Crystal record: BaMg2Ga6 (Immm)

The starting structure is a calculated one from the Alexandria database (agm003503161).

Method
r2SCAN: meta-GGA DFT (our DFT code), gave the structure
PBEsol: plane-wave DFT (our DFT code), relaxed for itself
PET-OMat-S: machine-learned potential, relaxed for itself

Computing times, on virtual CPUs of a shared AMD EPYC server
Method | k-points | One run
r2SCAN (our DFT code) | 9×9×9 | 1.7 min on 2 CPUs
r2SCAN (GPAW) | 9×9×9 | not given
PBEsol (our DFT code) | 9×9×9 | 1.7 min on 1 CPU
TM (VASP) | 9×9×9 | not given
r2SCAN+SOC (our DFT code) | 9×9×9 | 92 s on 4 CPUs
HSE06 (our DFT code) | 9×9×9 | 56 s on 16 CPUs
PET-OMat-S | n/a | under 1 s on 1 CPU
One run is the wall time to compute the 9-atom cell from scratch, at fixed geometry with those k-points, plus any analysis of its bands, orbitals and charges, which differs between methods.

The density of states is a broadened average over interpolated bands, and can be 20% or more from the value at the Fermi level itself.

Structure
The crystal is orthorhombic (Immm). Its primitive cell in POSCAR format:
BaMg2Ga6
1.0
4.3345 0 0
-2.1672 3.816 5.9875
2.1672 -3.816 5.9875
Mg Ga Ba
2 6 1
Direct
0.5 0.3766 0.3766
0.5 0.6234 0.6234
0.1636 0.6636 0.3364
0.8364 0.3364 0.6636
0.2918 0.5971 0.0134
0.7082 0.4029 0.9866
0.7082 0.0134 0.5971
0.2918 0.9866 0.4029
0 0 0

Properties
Property | r2SCAN | PBEsol | PET-OMat-S
Formation energy (eV/atom) | −0.307 | −0.271 | −0.248
Volume per atom (Å³) | 22.01 | 21.52 | 22.77
Bulk modulus (GPa) | n/a | 49 | 43
Density of states at E_F (states/eV per atom) | 0.29 | 0.33 | n/a
Shear modulus (GPa) | n/a | 29 | 26
Debye temperature from elasticity (K) | n/a | 283 | 267
Highest phonon at Γ (cm⁻¹) | n/a | 308 | 288

It has no band gap in r2SCAN, and the states at the Fermi level are mainly Ga p. It has none in HSE06 either.

Stability
At 0 K, PET-OMat-S finds no imaginary vibration in a supercell of 18 atoms.